Relaxed structures: MgPb3S2Se2

In MgPb3S2Se2, one Pb atom in 12 (next to 6 S) was replaced by Ge, Sb or Bi. All runs used one cell of 32 atoms, in which the atoms and the lattice relaxed.

Ge substituting for Pb (next to 6 S) in MgPb3S2Se2 (R3m), 1 in 12, relaxed in r2SCAN:
{"group": "R3m", "cell": {"a": 8.271, "c": 41.596}, "sites": [["Ge", "3a", 0, 0, 0.744], ["Mg", "3a", 0, 0, 0.4951], ["Mg", "9b", 0.0083, 0.5041, 0.4946], ["Pb", "3a", 0, 0, 0.0004], ["Pb", "3a", 0, 0, 0.2436], ["Pb", "9b", 0.0003, 0.5001, 0.0026], ["Pb", "9b", 0.0013, 0.5007, 0.2446], ["Pb", "9b", 0.1692, 0.3384, 0.0884], ["S", "3a", 0, 0, 0.1332], ["S", "3a", 0, 0, 0.3798], ["S", "9b", 0.0116, 0.5058, 0.1325], ["S", "9b", 0.0285, 0.5143, 0.3814], ["Se", "3a", 0, 0, 0.6243], ["Se", "3a", 0, 0, 0.8653], ["Se", "9b", 0.0028, 0.5014, 0.8678], ["Se", "9b", 0.0049, 0.5025, 0.6262]]}

Ge substituting for Pb (next to 6 S) in MgPb3S2Se2 (R3m), 1 in 12, relaxed in PBEsol:
{"group": "R3m", "cell": {"a": 8.2, "c": 40.794}, "sites": [["Ge", "3a", 0, 0, 0.2532], ["Mg", "3a", 0, 0, 0.505], ["Mg", "9b", 0.1698, 0.3396, 0.8385], ["Pb", "3a", 0, 0, 0.7555], ["Pb", "3a", 0, 0, 0.9977], ["Pb", "9b", 0.0004, 0.5002, 0.997], ["Pb", "9b", 0.0031, 0.5016, 0.2454], ["Pb", "9b", 0.1673, 0.3345, 0.0884], ["S", "3a", 0, 0, 0.6209], ["S", "3a", 0, 0, 0.8677], ["S", "9b", 0.169, 0.338, 0.2019], ["S", "9b", 0.1794, 0.3588, 0.9517], ["Se", "3a", 0, 0, 0.1343], ["Se", "3a", 0, 0, 0.3757], ["Se", "9b", 0.168, 0.3361, 0.4665], ["Se", "9b", 0.1692, 0.3385, 0.7073]]}

Sb substituting for Pb (next to 6 S) in MgPb3S2Se2 (R3m), 1 in 12, relaxed in r2SCAN:
{"group": "R3m", "cell": {"a": 8.246, "c": 42.147}, "sites": [["Mg", "3a", 0, 0, 0.4955], ["Mg", "9b", 0.0032, 0.5016, 0.4953], ["Pb", "3a", 0, 0, 0.2429], ["Pb", "3a", 0, 0, 0.999], ["Pb", "9b", 0.0014, 0.5007, 0.2442], ["Pb", "9b", 0.002, 0.501, 0.0015], ["Pb", "9b", 0.17, 0.34, 0.0886], ["S", "3a", 0, 0, 0.1332], ["S", "3a", 0, 0, 0.3801], ["S", "9b", 0.0067, 0.5033, 0.1326], ["S", "9b", 0.0275, 0.5138, 0.3826], ["Sb", "3a", 0, 0, 0.7478], ["Se", "3a", 0, 0, 0.6245], ["Se", "3a", 0, 0, 0.8656], ["Se", "9b", 0.001, 0.5005, 0.8668], ["Se", "9b", 0.0029, 0.5014, 0.6256]]}

Sb substituting for Pb (next to 6 S) in MgPb3S2Se2 (R3m), 1 in 12, relaxed in PBEsol:
{"group": "R3m", "cell": {"a": 8.202, "c": 40.997}, "sites": [["Mg", "3a", 0, 0, 0.4958], ["Mg", "9b", 0.0019, 0.501, 0.4958], ["Pb", "3a", 0, 0, 0.0014], ["Pb", "3a", 0, 0, 0.2443], ["Pb", "9b", 0.0009, 0.5004, 0.0025], ["Pb", "9b", 0.0015, 0.5008, 0.245], ["Pb", "9b", 0.1678, 0.3356, 0.0877], ["S", "3a", 0, 0, 0.1318], ["S", "3a", 0, 0, 0.379], ["S", "9b", 0.022, 0.511, 0.3821], ["S", "9b", 0.1691, 0.3383, 0.4642], ["Sb", "3a", 0, 0, 0.7514], ["Se", "3a", 0, 0, 0.6246], ["Se", "3a", 0, 0, 0.8662], ["Se", "9b", 0.0002, 0.5001, 0.8658], ["Se", "9b", 0.0028, 0.5014, 0.6255]]}

Bi substituting for Pb (next to 6 S) in MgPb3S2Se2 (R3m), 1 in 12, relaxed in r2SCAN:
{"group": "R3m", "cell": {"a": 8.272, "c": 41.756}, "sites": [["Bi", "3a", 0, 0, 0.7471], ["Mg", "3a", 0, 0, 0.0034], ["Mg", "9b", 0.1669, 0.3338, 0.3373], ["Pb", "3a", 0, 0, 0.2561], ["Pb", "3a", 0, 0, 0.4998], ["Pb", "9b", 0.0011, 0.5005, 0.7462], ["Pb", "9b", 0.167, 0.334, 0.8312], ["Pb", "9b", 0.1672, 0.3345, 0.5885], ["S", "3a", 0, 0, 0.1208], ["S", "3a", 0, 0, 0.3679], ["S", "9b", 0.0074, 0.5037, 0.3684], ["S", "9b", 0.1735, 0.347, 0.4515], ["Se", "3a", 0, 0, 0.6332], ["Se", "3a", 0, 0, 0.8752], ["Se", "9b", 0.0006, 0.5003, 0.6342], ["Se", "9b", 0.1672, 0.3344, 0.2082]]}

Bi substituting for Pb (next to 6 S) in MgPb3S2Se2 (R3m), 1 in 12, relaxed in PBEsol:
{"group": "R3m", "cell": {"a": 8.214, "c": 41.009}, "sites": [["Bi", "3a", 0, 0, 0.2465], ["Mg", "3a", 0, 0, 0.5031], ["Mg", "9b", 0.0002, 0.5001, 0.5037], ["Pb", "3a", 0, 0, 0.7552], ["Pb", "3a", 0, 0, 0.9983], ["Pb", "9b", 0.0004, 0.5002, 0.2462], ["Pb", "9b", 0.167, 0.3341, 0.3308], ["Pb", "9b", 0.1671, 0.3343, 0.0881], ["S", "3a", 0, 0, 0.621], ["S", "3a", 0, 0, 0.8685], ["S", "9b", 0.01, 0.505, 0.8691], ["S", "9b", 0.1718, 0.3436, 0.9524], ["Se", "3a", 0, 0, 0.1333], ["Se", "3a", 0, 0, 0.3751], ["Se", "9b", 0.0008, 0.5004, 0.1345], ["Se", "9b", 0.1672, 0.3343, 0.7083]]}
